Relaxed structures: Nb2Mo5W5

Biaxial strain was applied to Nb2Mo5W5 in the (001) plane. Positive strain is tensile. Indices refer to the conventional cell of the ordered crystal (P2/c). The atoms and the rest of the lattice relaxed, so that the only stress is the imposed one.

Nb2Mo5W5 (P2/c), relaxed in r2SCAN:
{"group": "P2/c", "cell": {"a": 6.353, "b": 6.366, "c": 10.069, "beta": 108.52}, "sites": [["Mo", "2f", 0.5, 0.3753, 0.25], ["Mo", "4g", 0.1689, 0.3752, 0.5827], ["Mo", "4g", 0.3367, 0.3755, 0.9193], ["Nb", "2e", 0, 0.1265, 0.75], ["Nb", "2e", 0, 0.3766, 0.25], ["W", "2f", 0.5, 0.1256, 0.75], ["W", "4g", 0.169, 0.1254, 0.0827], ["W", "4g", 0.3367, 0.1254, 0.4191]]}

Nb2Mo5W5 (P2/c), relaxed in PBEsol:
{"group": "P2/c", "cell": {"a": 6.315, "b": 6.327, "c": 10.0, "beta": 108.54}, "sites": [["Mo", "2f", 0.5, 0.3754, 0.25], ["Mo", "4g", 0.1687, 0.3753, 0.583], ["Mo", "4g", 0.3363, 0.3756, 0.9192], ["Nb", "2e", 0, 0.1266, 0.75], ["Nb", "2e", 0, 0.3767, 0.25], ["W", "2f", 0.5, 0.1258, 0.75], ["W", "4g", 0.1687, 0.1255, 0.083], ["W", "4g", 0.3363, 0.1256, 0.4191]]}

Nb2Mo5W5 (P2/c), relaxed in HSE06:
{"group": "P2/c", "cell": {"a": 6.333, "b": 6.338, "c": 10.039, "beta": 108.44}, "sites": [["Mo", "2f", 0.5, 0.3759, 0.25], ["Mo", "4g", 0.1689, 0.3758, 0.5824], ["Mo", "4g", 0.3369, 0.3759, 0.9192], ["Nb", "2e", 0, 0.1269, 0.75], ["Nb", "2e", 0, 0.3773, 0.25], ["W", "2f", 0.5, 0.1264, 0.75], ["W", "4g", 0.169, 0.126, 0.0824], ["W", "4g", 0.3369, 0.1259, 0.419]]}

Nb2Mo5W5 (P2/c), relaxed in HISS:
{"group": "P2/c", "cell": {"a": 6.327, "b": 6.326, "c": 10.023, "beta": 108.47}, "sites": [["Mo", "2f", 0.5, 0.3761, 0.25], ["Mo", "4g", 0.1691, 0.376, 0.5819], ["Mo", "4g", 0.3373, 0.3759, 0.9192], ["Nb", "2e", 0, 0.1271, 0.75], ["Nb", "2e", 0, 0.3776, 0.25], ["W", "2f", 0.5, 0.1267, 0.75], ["W", "4g", 0.1692, 0.1263, 0.0821], ["W", "4g", 0.3373, 0.1261, 0.4191]]}

Nb2Mo5W5 (P2/c), -0.5% biaxial strain in the (001) plane, relaxed in r2SCAN:
{"group": "P2/c", "cell": {"a": 6.321, "b": 6.334, "c": 10.095, "beta": 108.36}, "sites": [["Mo", "2f", 0.5, 0.3753, 0.25], ["Mo", "4g", 0.1688, 0.3753, 0.5827], ["Mo", "4g", 0.3366, 0.3755, 0.9193], ["Nb", "2e", 0, 0.1265, 0.75], ["Nb", "2e", 0, 0.3766, 0.25], ["W", "2f", 0.5, 0.1256, 0.75], ["W", "4g", 0.1688, 0.1254, 0.0826], ["W", "4g", 0.3367, 0.1255, 0.4191]]}

Nb2Mo5W5 (P2/c), -0.5% biaxial strain in the (001) plane, relaxed in PBEsol:
{"group": "P2/c", "cell": {"a": 6.284, "b": 6.295, "c": 10.027, "beta": 108.39}, "sites": [["Mo", "2f", 0.5, 0.3754, 0.25], ["Mo", "4g", 0.1685, 0.3753, 0.583], ["Mo", "4g", 0.3362, 0.3756, 0.9192], ["Nb", "2e", 0, 0.1266, 0.75], ["Nb", "2e", 0, 0.3768, 0.25], ["W", "2f", 0.5, 0.1258, 0.75], ["W", "4g", 0.1686, 0.1255, 0.0829], ["W", "4g", 0.3363, 0.1256, 0.4191]]}

Nb2Mo5W5 (P2/c), -0.5% biaxial strain in the (001) plane, relaxed in HSE06:
{"group": "P2/c", "cell": {"a": 6.302, "b": 6.307, "c": 10.063, "beta": 108.3}, "sites": [["Mo", "2f", 0.5, 0.376, 0.25], ["Mo", "4g", 0.1688, 0.3758, 0.5824], ["Mo", "4g", 0.3368, 0.3759, 0.9192], ["Nb", "2e", 0, 0.1269, 0.75], ["Nb", "2e", 0, 0.3773, 0.25], ["W", "2f", 0.5, 0.1264, 0.75], ["W", "4g", 0.1688, 0.1261, 0.0824], ["W", "4g", 0.3368, 0.1259, 0.419]]}

Nb2Mo5W5 (P2/c), -0.5% biaxial strain in the (001) plane, relaxed in HISS:
{"group": "P2/c", "cell": {"a": 6.294, "b": 6.294, "c": 10.047, "beta": 108.32}, "sites": [["Mo", "2f", 0.5, 0.3762, 0.25], ["Mo", "4g", 0.1689, 0.376, 0.5819], ["Mo", "4g", 0.3372, 0.376, 0.9193], ["Nb", "2e", 0, 0.1271, 0.75], ["Nb", "2e", 0, 0.3776, 0.25], ["W", "2f", 0.5, 0.1267, 0.75], ["W", "4g", 0.1691, 0.1263, 0.0821], ["W", "4g", 0.3372, 0.1261, 0.4191]]}

Nb2Mo5W5 (P2/c), +0.5% biaxial strain in the (001) plane, relaxed in r2SCAN:
{"group": "P2/c", "cell": {"a": 6.385, "b": 6.398, "c": 10.044, "beta": 108.68}, "sites": [["Mo", "2f", 0.5, 0.3752, 0.25], ["Mo", "4g", 0.1691, 0.3752, 0.5827], ["Mo", "4g", 0.3368, 0.3754, 0.9193], ["Nb", "2e", 0, 0.1265, 0.75], ["Nb", "2e", 0, 0.3766, 0.25], ["W", "2f", 0.5, 0.1256, 0.75], ["W", "4g", 0.1692, 0.1253, 0.0827], ["W", "4g", 0.3368, 0.1254, 0.4191]]}

Nb2Mo5W5 (P2/c), +0.5% biaxial strain in the (001) plane, relaxed in PBEsol:
{"group": "P2/c", "cell": {"a": 6.347, "b": 6.359, "c": 9.974, "beta": 108.7}, "sites": [["Mo", "2f", 0.5, 0.3754, 0.25], ["Mo", "4g", 0.1688, 0.3752, 0.583], ["Mo", "4g", 0.3364, 0.3756, 0.9192], ["Nb", "2e", 0, 0.1266, 0.75], ["Nb", "2e", 0, 0.3767, 0.25], ["W", "2f", 0.5, 0.1257, 0.75], ["W", "4g", 0.1688, 0.1255, 0.083], ["W", "4g", 0.3364, 0.1256, 0.419]]}

Nb2Mo5W5 (P2/c), +0.5% biaxial strain in the (001) plane, relaxed in HSE06:
{"group": "P2/c", "cell": {"a": 6.365, "b": 6.37, "c": 10.014, "beta": 108.57}, "sites": [["Mo", "2f", 0.5, 0.3759, 0.25], ["Mo", "4g", 0.1691, 0.3758, 0.5824], ["Mo", "4g", 0.337, 0.3759, 0.9192], ["Nb", "2e", 0, 0.1269, 0.75], ["Nb", "2e", 0, 0.3773, 0.25], ["W", "2f", 0.5, 0.1264, 0.75], ["W", "4g", 0.1692, 0.126, 0.0824], ["W", "4g", 0.337, 0.1259, 0.419]]}

Nb2Mo5W5 (P2/c), +0.5% biaxial strain in the (001) plane, relaxed in HISS:
{"group": "P2/c", "cell": {"a": 6.357, "b": 6.358, "c": 9.999, "beta": 108.61}, "sites": [["Mo", "2f", 0.5, 0.3761, 0.25], ["Mo", "4g", 0.1692, 0.3759, 0.5819], ["Mo", "4g", 0.3373, 0.3759, 0.9192], ["Nb", "2e", 0, 0.1272, 0.75], ["Nb", "2e", 0, 0.3776, 0.25], ["W", "2f", 0.5, 0.1266, 0.75], ["W", "4g", 0.1694, 0.1262, 0.0821], ["W", "4g", 0.3374, 0.1261, 0.4191]]}

Nb2Mo5W5 (P2/c), +1% biaxial strain in the (001) plane, relaxed in r2SCAN:
{"group": "P2/c", "cell": {"a": 6.417, "b": 6.43, "c": 10.019, "beta": 108.83}, "sites": [["Mo", "2f", 0.5, 0.3752, 0.25], ["Mo", "4g", 0.1692, 0.3751, 0.5827], ["Mo", "4g", 0.3369, 0.3754, 0.9193], ["Nb", "2e", 0, 0.1265, 0.75], ["Nb", "2e", 0, 0.3766, 0.25], ["W", "2f", 0.5, 0.1255, 0.75], ["W", "4g", 0.1693, 0.1253, 0.0827], ["W", "4g", 0.3369, 0.1253, 0.4191]]}

Nb2Mo5W5 (P2/c), +1% biaxial strain in the (001) plane, relaxed in PBEsol:
{"group": "P2/c", "cell": {"a": 6.378, "b": 6.39, "c": 9.948, "beta": 108.85}, "sites": [["Mo", "2f", 0.5, 0.3753, 0.25], ["Mo", "4g", 0.1689, 0.3752, 0.583], ["Mo", "4g", 0.3365, 0.3755, 0.9191], ["Nb", "2e", 0, 0.1265, 0.75], ["Nb", "2e", 0, 0.3767, 0.25], ["W", "2f", 0.5, 0.1257, 0.75], ["W", "4g", 0.169, 0.1254, 0.083], ["W", "4g", 0.3365, 0.1256, 0.419]]}

Nb2Mo5W5 (P2/c), +1% biaxial strain in the (001) plane, relaxed in HSE06:
{"group": "P2/c", "cell": {"a": 6.397, "b": 6.402, "c": 9.99, "beta": 108.72}, "sites": [["Mo", "2f", 0.5, 0.3759, 0.25], ["Mo", "4g", 0.1693, 0.3757, 0.5824], ["Mo", "4g", 0.3371, 0.3759, 0.9192], ["Nb", "2e", 0, 0.1269, 0.75], ["Nb", "2e", 0, 0.3773, 0.25], ["W", "2f", 0.5, 0.1264, 0.75], ["W", "4g", 0.1694, 0.126, 0.0825], ["W", "4g", 0.3371, 0.1259, 0.419]]}

Nb2Mo5W5 (P2/c), +1% biaxial strain in the (001) plane, relaxed in HISS:
{"group": "P2/c", "cell": {"a": 6.389, "b": 6.389, "c": 9.976, "beta": 108.76}, "sites": [["Mo", "2f", 0.5, 0.3761, 0.25], ["Mo", "4g", 0.1694, 0.3759, 0.5819], ["Mo", "4g", 0.3374, 0.3759, 0.9192], ["Nb", "2e", 0, 0.1272, 0.75], ["Nb", "2e", 0, 0.3777, 0.25], ["W", "2f", 0.5, 0.1266, 0.75], ["W", "4g", 0.1696, 0.1262, 0.0821], ["W", "4g", 0.3375, 0.1261, 0.4191]]}

Nb2Mo5W5 (P2/c), +1% biaxial strain in the (001) plane, other dimensions held, relaxed in r2SCAN:
{"group": "P2/c", "cell": {"a": 6.417, "b": 6.43, "c": 10.08, "beta": 108.69}, "sites": [["Mo", "2f", 0.5, 0.3751, 0.25], ["Mo", "4g", 0.1692, 0.3751, 0.5826], ["Mo", "4g", 0.337, 0.3754, 0.9193], ["Nb", "2e", 0, 0.1264, 0.75], ["Nb", "2e", 0, 0.3765, 0.25], ["W", "2f", 0.5, 0.1255, 0.75], ["W", "4g", 0.1693, 0.1253, 0.0826], ["W", "4g", 0.337, 0.1253, 0.4191]]}

Nb2Mo5W5 (P2/c), +1% biaxial strain in the (001) plane, other dimensions held, relaxed in PBEsol:
{"group": "P2/c", "cell": {"a": 6.378, "b": 6.39, "c": 10.01, "beta": 108.71}, "sites": [["Mo", "2f", 0.5, 0.3752, 0.25], ["Mo", "4g", 0.1689, 0.3752, 0.583], ["Mo", "4g", 0.3366, 0.3755, 0.9192], ["Nb", "2e", 0, 0.1265, 0.75], ["Nb", "2e", 0, 0.3767, 0.25], ["W", "2f", 0.5, 0.1256, 0.75], ["W", "4g", 0.169, 0.1254, 0.0829], ["W", "4g", 0.3366, 0.1255, 0.4191]]}

Nb2Mo5W5 (P2/c), +1% biaxial strain in the (001) plane, other dimensions held, relaxed in HSE06:
{"group": "P2/c", "cell": {"a": 6.397, "b": 6.402, "c": 10.049, "beta": 108.61}, "sites": [["Mo", "2f", 0.5, 0.3758, 0.25], ["Mo", "4g", 0.1692, 0.3757, 0.5823], ["Mo", "4g", 0.3371, 0.3758, 0.9192], ["Nb", "2e", 0, 0.1269, 0.75], ["Nb", "2e", 0, 0.3772, 0.25], ["W", "2f", 0.5, 0.1263, 0.75], ["W", "4g", 0.1693, 0.126, 0.0824], ["W", "4g", 0.3371, 0.1259, 0.4191]]}

Nb2Mo5W5 (P2/c), +1% biaxial strain in the (001) plane, other dimensions held, relaxed in HISS:
{"group": "P2/c", "cell": {"a": 6.389, "b": 6.389, "c": 10.033, "beta": 108.64}, "sites": [["Mo", "2f", 0.5, 0.376, 0.25], ["Mo", "4g", 0.1693, 0.3759, 0.5818], ["Mo", "4g", 0.3375, 0.3759, 0.9193], ["Nb", "2e", 0, 0.1271, 0.75], ["Nb", "2e", 0, 0.3776, 0.25], ["W", "2f", 0.5, 0.1266, 0.75], ["W", "4g", 0.1695, 0.1262, 0.082], ["W", "4g", 0.3376, 0.126, 0.4192]]}
